Relaxed structures: PdTeSe

A uniaxial stress strained PdTeSe along [010]. Positive strain is tensile. The atoms and the rest of the lattice relaxed, so that the only stress is the imposed one.

PdTeSe (P21/c), relaxed in r2SCAN+rVV10 (our DFT code):
{"group": "P2_1/c", "cell": {"a": 6.779, "b": 6.259, "c": 6.411, "beta": 91.61}, "sites": [["Pd", "2a", 0, 0, 0], ["Pd", "2d", 0.5, 0, 0.5], ["Se", "4e", 0.0955, 0.6143, 0.1122], ["Te", "4e", 0.3749, 0.1194, 0.1236]]}

PdTeSe (P21/c), relaxed in rVV10 (our DFT code):
{"group": "P2_1/c", "cell": {"a": 6.76, "b": 6.44, "c": 6.59, "beta": 90.65}, "sites": [["Pd", "2a", 0, 0, 0], ["Pd", "2d", 0.5, 0, 0.5], ["Se", "4e", 0.1015, 0.6149, 0.1101], ["Te", "4e", 0.3735, 0.1205, 0.1254]]}

PdTeSe (P21/c), relaxed in LDA (VASP) (doubtful: this method may have relaxed the cell to another structure than the given one):
{"group": "P2_1/c", "cell": {"a": 6.316, "b": 6.29, "c": 6.353, "beta": 93.64}, "sites": [["Pd", "2a", 0, 0, 0], ["Pd", "2d", 0.5, 0, 0.5], ["Se", "4e", 0.1298, 0.1367, 0.368], ["Te", "4e", 0.3613, 0.6265, 0.3618]]}

PdTeSe (P21/c), -0.8% uniaxial strain along [010], relaxed in r2SCAN+rVV10 (our DFT code):
{"group": "P2_1/c", "cell": {"a": 6.882, "b": 6.207, "c": 6.389, "beta": 91.86}, "sites": [["Pd", "2a", 0, 0, 0], ["Pd", "2d", 0.5, 0, 0.5], ["Se", "4e", 0.0934, 0.6144, 0.1143], ["Te", "4e", 0.3752, 0.1183, 0.123]]}

PdTeSe (P21/c), -0.8% uniaxial strain along [010], relaxed in rVV10 (our DFT code):
{"group": "P2_1/c", "cell": {"a": 6.813, "b": 6.39, "c": 6.59, "beta": 90.88}, "sites": [["Pd", "2a", 0, 0, 0], ["Pd", "2d", 0.5, 0, 0.5], ["Se", "4e", 0.1002, 0.6151, 0.1109], ["Te", "4e", 0.3735, 0.1196, 0.1253]]}

PdTeSe (P21/c), +0.8% uniaxial strain along [010], relaxed in r2SCAN+rVV10 (our DFT code):
{"group": "P2_1/c", "cell": {"a": 6.719, "b": 6.308, "c": 6.41, "beta": 91.35}, "sites": [["Pd", "2a", 0, 0, 0], ["Pd", "2d", 0.5, 0, 0.5], ["Se", "4e", 0.0968, 0.614, 0.1113], ["Te", "4e", 0.3747, 0.1202, 0.1237]]}

PdTeSe (P21/c), +0.8% uniaxial strain along [010], relaxed in rVV10 (our DFT code):
{"group": "P2_1/c", "cell": {"a": 6.716, "b": 6.493, "c": 6.581, "beta": 90.41}, "sites": [["Pd", "2a", 0, 0, 0], ["Pd", "2d", 0.5, 0, 0.5], ["Se", "4e", 0.1027, 0.6144, 0.1098], ["Te", "4e", 0.3735, 0.1213, 0.1253]]}

PdTeSe (P21/c), +1.6% uniaxial strain along [010], relaxed in r2SCAN+rVV10 (our DFT code):
{"group": "P2_1/c", "cell": {"a": 6.669, "b": 6.358, "c": 6.404, "beta": 91.16}, "sites": [["Pd", "2a", 0, 0, 0], ["Pd", "2d", 0.5, 0, 0.5], ["Se", "4e", 0.0981, 0.6134, 0.1107], ["Te", "4e", 0.3747, 0.121, 0.1237]]}

PdTeSe (P21/c), +1.6% uniaxial strain along [010], relaxed in rVV10 (our DFT code):
{"group": "P2_1/c", "cell": {"a": 6.682, "b": 6.544, "c": 6.565, "beta": 90.22}, "sites": [["Pd", "2a", 0, 0, 0], ["Pd", "2d", 0.5, 0, 0.5], ["Se", "4e", 0.1038, 0.6136, 0.1098], ["Te", "4e", 0.3735, 0.122, 0.1251]]}

PdTeSe (P21/c), +1.6% uniaxial strain along [010], relaxed in LDA (VASP) (doubtful: this method may have relaxed the cell to another structure than the given one):
{"group": "P2_1/c", "cell": {"a": 6.285, "b": 6.389, "c": 6.317, "beta": 93.43}, "sites": [["Pd", "2a", 0, 0, 0], ["Pd", "2d", 0.5, 0, 0.5], ["Se", "4e", 0.1284, 0.1364, 0.3695], ["Te", "4e", 0.3625, 0.6283, 0.3634]]}

PdTeSe (P21/c), +1.6% uniaxial strain along [010], other dimensions held, relaxed in r2SCAN+rVV10 (our DFT code):
{"group": "P2_1/c", "cell": {"a": 6.784, "b": 6.358, "c": 6.407, "beta": 91.59}, "sites": [["Pd", "2a", 0, 0, 0], ["Pd", "2d", 0.5, 0, 0.5], ["Se", "4e", 0.0951, 0.6134, 0.112], ["Te", "4e", 0.3757, 0.1204, 0.1228]]}

PdTeSe (P21/c), +1.6% uniaxial strain along [010], other dimensions held, relaxed in rVV10 (our DFT code):
{"group": "P2_1/c", "cell": {"a": 6.758, "b": 6.544, "c": 6.59, "beta": 90.65}, "sites": [["Pd", "2a", 0, 0, 0], ["Pd", "2d", 0.5, 0, 0.5], ["Se", "4e", 0.1014, 0.6135, 0.11], ["Te", "4e", 0.3743, 0.1214, 0.1243]]}
